Orthorhombic Ga3SbPAs from first principles

Ga3SbPAs was built from Ga3P2As (P-4m2; itself made from GaP by substitution) by making a 1 + 1 superlattice of P and Sb (100) planes ({110} on the underlying cubic axes).

How was it computed?
The geometry is from PBEsol (VASP, 450 eV cutoff) under symmetry constraints. Single-point runs followed with the hybrid HSE06@PBE (GPAW) and r2SCAN (GPAW). Values from the machine-learned potential PET-OMat-S follow a separate relaxation.

Computing times, on virtual CPUs of a shared server
Method | k-points | One run
PBEsol (VASP) | 6×6×2 | not given
r2SCAN (GPAW) | 6×6×2 | 8.9 min on 8 CPUs
HSE06@PBE (GPAW) | 4×4×1 | 2.3 min on 2 CPUs
PET-OMat-S | n/a | under 1 s on 1 CPU
One run is the wall time to compute the 12-atom cell from scratch, at fixed geometry with those k-points, plus any analysis of its bands, orbitals and charges, which differs between methods.

The formation energy's elemental references include orthorhombic P.

Where are the atoms?
data_Ga3SbPAs
_symmetry_space_group_name_H-M 'Pmm2'
_symmetry_Int_Tables_number 25
_cell_length_a 4.057
_cell_length_b 4.058
_cell_length_c 17.193
_cell_angle_alpha 90
_cell_angle_beta 90
_cell_angle_gamma 90
loop_
_atom_site_label
_atom_site_fract_x
_atom_site_fract_y
_atom_site_fract_z
Sb1 0 0.5 0.9124
P1 0.5 0 0.0813
Sb2 0 0.5 0.2503
P2 0.5 0 0.7437
Ga1 0 0 0.6684
Ga2 0.5 0.5 0.819
Ga3 0 0 0.0059
Ga4 0.5 0.5 0.1567
Ga5 0 0 0.3437
Ga6 0.5 0.5 0.5063
As1 0.5 0 0.425
As2 0 0.5 0.5873

What does the calculation predict?
Property | Method and value
Band gap (eV) | PBEsol gives 0.19, HSE06@PBE gives 0.93, r2SCAN gives 0.68
Formation energy (eV/atom) | PBEsol gives −0.229, PET-OMat-S gives −0.251
Volume per atom (Å³) | PBEsol gives 23.59, PET-OMat-S gives 24.77
Bulk modulus (GPa) | PET-OMat-S gives 57

The PBEsol gap is so narrow that the bands may be crossed or inverted.

What is known of its stability?
At 0 K, PET-OMat-S finds no imaginary vibration in a supercell of 48 atoms.